Orthorhombic Al2AsSb from first principles

The starting structure is that of AlAs (F-43m), with 1/2 of the As replaced by Sb in one ordered arrangement.

Method
Structure relaxed by PBEsol in the program VASP. Also run on that structure: the hybrid HSE06 (VASP). Relaxed separately: the machine-learned potential PET-OMat-S.

Computing times, on virtual CPUs of a shared server
Method | k-points | One run
PBEsol (VASP) | 6×2×4 | 61 s on 1 CPU
r2SCAN (VASP) | 6×2×4 | 2.9 min on 2 CPUs
HSE06 (VASP) | 3×1×2 | 83 s on 1 CPU
PET-OMat-S | n/a | under 1 s on 1 CPU
One run is the wall time to compute the 12-atom cell from scratch, at fixed geometry with those k-points, plus any analysis of its bands, orbitals and charges, which differs between methods.

Structure
The crystal is orthorhombic (Pmm2). Its primitive cell in JSON:
{"lattice_angstrom": [[4.191, 0.0, 0.0], [0.0, 12.6285, 0.0], [0.0, 0.0, 5.8868]], "species": ["Al", "Al", "Al", "Al", "Al", "Al", "As", "As", "As", "Sb", "Sb", "Sb"], "fractional": [[0.0, 0.0, 0.9831], [0.0, 0.3481, 0.0168], [0.5, 0.5, 0.5154], [0.0, 0.6519, 0.0168], [0.5, 0.8177, 0.4811], [0.5, 0.1823, 0.4811], [0.0, 0.5, 0.7519], [0.5, 0.6537, 0.2509], [0.5, 0.3463, 0.2509], [0.0, 0.1788, 0.7504], [0.0, 0.8212, 0.7504], [0.5, 0.0, 0.2512]]}

Stability
At 0 K, PBEsol finds no imaginary vibration at the zone centre.

Properties
Property | Method and value
Band gap (eV) | PBEsol gives 0.51, HSE06 gives 1.30
Formation energy (eV/atom) | PBEsol gives −0.245, PET-OMat-S gives −0.288
Volume per atom (Å³) | PBEsol gives 25.96, PET-OMat-S gives 26.71
Bulk modulus (GPa) | PBEsol gives 61, PET-OMat-S gives 56

In PBEsol the gap is nearly direct; the valence edge is mainly Sb p.